SnWO5 (Cm)

The starting structure is that of Ta2O5 (Cm), with Ta replaced by equal parts of Sn and W in one ordered arrangement.

Method
The geometry is from r2SCAN (our DFT code, 500 eV cutoff) under symmetry constraints. Single-point runs followed with the hybrid HSE06 (our DFT code). Values from PBEsol (our DFT code) follow a separate relaxation.

Computing times, on virtual CPUs of a shared Intel Xeon (Granite Rapids) server
Method | k-points | One run
r2SCAN (our DFT code) | 4×4×4 | 2.7 min on 2 CPUs
r2SCAN (VASP) | 4×4×4 | not given
PBEsol (our DFT code) | 4×4×4 | 3.3 min on 1 CPU
mBJ (VASP) | 4×4×4 | not given
HSE06 (our DFT code) | 2×2×2 | 2.3 min on 2 CPUs
One run is the wall time to compute the 21-atom cell from scratch, at fixed geometry with those k-points, plus any analysis of its bands, orbitals and charges, which differs between methods.

Spin-orbit coupling is left out of the properties listed below, though the crystal holds W.

Structure
data_SnWO5
_symmetry_space_group_name_H-M 'Cm'
_symmetry_Int_Tables_number 8
_cell_length_a 12.54
_cell_length_b 7.162
_cell_length_c 7.138
_cell_angle_alpha 90
_cell_angle_beta 123.17
_cell_angle_gamma 90
loop_
_atom_site_label
_atom_site_fract_x
_atom_site_fract_y
_atom_site_fract_z
O1 0.0528 0 0.9376
O2 0.1641 0 0.7103
O3 0.1186 0.2255 0.3348
O4 0.358 0.1874 0.064
O5 0.14 0.2731 0.9744
O6 0.2888 0 0.3092
O7 0.3732 0.2016 0.7183
O8 0.5363 0 0.0913
O9 0.6809 0 0.6926
O10 0.8159 0 0.3501
O11 0.924 0 0.0516
Sn1 0.2304 0 0.5164
Sn2 0.693 0 0.4371
Sn3 0.7508 0 0.022
W1 0.4946 0.2652 0.0006
W2 0.244 0 0.0181

Properties
Property | r2SCAN | HSE06 | PBEsol
Band gap (eV) | 2.54 | 3.63 | 2.08
Formation energy (eV/atom) | −1.947 | n/a | −1.852
Volume per atom (Å³) | 12.78 | n/a | 12.74
Bulk modulus (GPa) | n/a | n/a | 132

In r2SCAN the gap is nearly direct; the valence edge is mainly O p; the conduction edge is mainly W d. r2SCAN+rVV10 in our DFT code has no result, as its relaxation didn't settle in 14 steps.

Stability
At 0 K, PBEsol finds no imaginary vibration at the zone centre, though the machine-learned potential PET-MAD-S 1.6 finds it unstable against strain.